Crystal record: CuCo5 (C2/m)

CuCo5 was modelled from IrCo5 (C2/m; itself made from Co by substitution) by replacing Ir by Cu.

The geometry is from PBEsol (VASP, 500 eV cutoff) under symmetry constraints. Values from the machine-learned potential SevenNet-l3i5 follow a separate relaxation.

Computing times, on virtual CPUs of a shared Intel Xeon server
Method | k-points | One run
PBEsol (VASP) | 16×16×6 | 3.6 min on 16 CPUs
SevenNet-l3i5 | n/a | under 1 s on 1 CPU
One run is the wall time to compute the 6-atom cell from scratch, at fixed geometry with those k-points, plus any analysis of its bands, orbitals and charges, which differs between methods.

The density of states is a broadened average over interpolated bands, and can be 20% or more from the value at the Fermi level itself. The spins were started parallel, and another order may lie lower.

The crystal is monoclinic (C2/m). Its primitive cell in POSCAR format:
CuCo5
1.0
4.0869 -1.2296 0.0058
4.0869 1.2296 0.0058
-2.9632 0 6.2749
Co Cu
5 1
Direct
0.8313 0.8313 0.671
0.1687 0.1687 0.329
0.8311 0.8311 0.1603
0.5 0.5 0
0.1689 0.1689 0.8397
0.5 0.5 0.5

Property | PBEsol | SevenNet-l3i5
Formation energy (eV/atom) | 0.067 | 0.056
Spin moment per atom (μB) | 1.31 | n/a
Volume per atom (Å³) | 10.52 | 10.98
Bulk modulus (GPa) | n/a | 177
Density of states at E_F (states/eV per atom) | 0.99 | n/a

It has no band gap in PBEsol, and the states at the Fermi level are mainly Co d.

At 0 K, SevenNet-l3i5 finds no imaginary vibration in a supercell of 24 atoms. In PBEsol it is unstable against its elements.